Relaxed structures from a DFT study of InP (F-43m) with C on 1.56% of the P sites (3.1×10²⁰ cm⁻³); periodic array of neutral dopants, at the undoped r2SCAN+rVV10 lattice

They can include metastable forms, forms that only their symmetry keeps from distorting, and reference structures, such as a clean host or a free molecule. Many lattices were held, and may come from another functional.

A doped cell (1 C, 64 In and 63 P atoms), relaxed in r2SCAN on the undoped crystal's lattice:
128
Lattice="0 11.7714 11.7714 11.7714 0 11.7714 11.7714 11.7714 0" pbc="T T T"
In 5.884 5.884 -0.002
In 8.83 8.83 -0.002
P 1.471 1.471 1.459
P 4.41 4.41 1.468
P 7.357 7.357 1.471
P 10.304 10.304 1.468
In 2.939 0.004 2.936
In 0.004 2.939 2.936
In 8.83 5.884 2.945
In 5.884 8.83 2.945
P 4.415 1.47 4.413
P 1.47 4.415 4.413
P 7.361 4.41 4.418
P 4.41 7.361 4.418
P 10.304 7.353 4.418
P 7.353 10.304 4.418
P 13.244 10.299 4.413
P 10.299 13.244 4.413
In 5.892 0.004 5.89
In 2.945 2.945 5.884
In 0.004 5.892 5.89
In 5.89 5.89 5.887
In 8.825 8.825 5.887
In 14.71 8.822 5.89
In 11.77 11.77 5.884
In 8.822 14.71 5.89
P 7.369 1.471 7.357
P 4.415 4.415 7.359
P 10.35 4.364 7.378
P 13.243 7.345 7.357
P 1.471 7.369 7.357
P 7.357 7.357 7.37
P 4.364 10.35 7.378
P 10.299 10.299 7.359
P 16.187 10.299 7.356
P 7.345 13.243 7.357
P 13.243 13.243 7.357
P 10.299 16.187 7.356
In 5.892 2.939 8.825
In 2.939 5.892 8.825
In 8.856 5.858 8.817
In 11.775 8.822 8.825
In 5.858 8.856 8.817
In 8.822 11.775 8.825
In 14.716 11.77 8.83
In 11.77 14.716 8.83
P 10.35 1.492 10.25
P 7.362 4.412 10.298
P 13.222 4.364 10.25
P 4.412 7.362 10.298
P 10.302 7.352 10.298
P 16.182 7.353 10.296
P 1.492 10.35 10.25
P 7.352 10.302 10.298
P 13.241 10.299 10.301
P 19.132 10.304 10.296
P 4.364 13.222 10.25
P 10.299 13.241 10.301
P 16.187 13.244 10.301
P 7.353 16.182 10.296
P 13.244 16.187 10.301
P 10.304 19.132 10.296
In 8.856 2.931 11.744
In 11.783 5.858 11.744
In 2.931 8.856 11.744
In 5.858 11.783 11.744
In 5.884 5.884 11.77
In 8.83 8.83 11.77
In 14.713 8.825 11.775
In 11.775 11.775 11.778
In 17.661 11.773 11.775
In 8.825 14.713 11.775
In 14.71 14.71 11.778
In 11.773 17.661 11.775
P 10.302 4.412 13.238
P 7.357 7.357 13.243
P 13.23 7.357 13.243
P 4.412 10.302 13.238
P 10.302 10.302 13.248
P 16.182 10.304 13.247
P 7.357 13.23 13.243
P 19.129 13.256 13.243
P 10.304 16.182 13.247
P 16.184 16.184 13.248
P 13.256 19.129 13.243
P 13.243 13.243 13.255
In 8.83 5.884 14.716
In 14.713 5.89 14.71
In 5.884 8.83 14.716
In 11.783 8.856 14.742
In 8.856 11.783 14.742
In 14.716 11.769 14.741
In 20.596 11.773 14.71
In 5.89 14.713 14.71
In 11.769 14.716 14.741
In 17.629 14.703 14.742
In 14.703 17.629 14.742
In 11.773 20.596 14.71
P 10.302 7.362 16.188
P 7.362 10.302 16.188
P 13.222 10.35 16.236
P 10.35 13.222 16.236
P 16.136 13.263 16.236
P 13.263 16.136 16.236
P 19.124 16.184 16.188
P 16.184 19.124 16.188
In 8.856 8.856 17.669
In 14.716 8.855 17.655
In 17.63 11.769 17.655
In 8.855 14.716 17.655
In 11.769 17.63 17.655
In 17.629 17.629 17.669
In 11.96 11.96 17.845
In 14.526 14.526 17.845
P 10.35 10.35 19.108
C 13.243 13.243 19.129
P 16.136 16.136 19.108
P 19.129 19.129 19.116
In 14.526 11.96 20.412
In 11.96 14.526 20.412
In 11.769 8.855 20.602
In 8.855 11.769 20.602
In 17.63 14.716 20.602
In 14.716 17.63 20.602
In 20.596 17.661 20.599
In 17.661 20.596 20.599
In 11.769 11.769 23.516
In 14.716 14.716 23.516
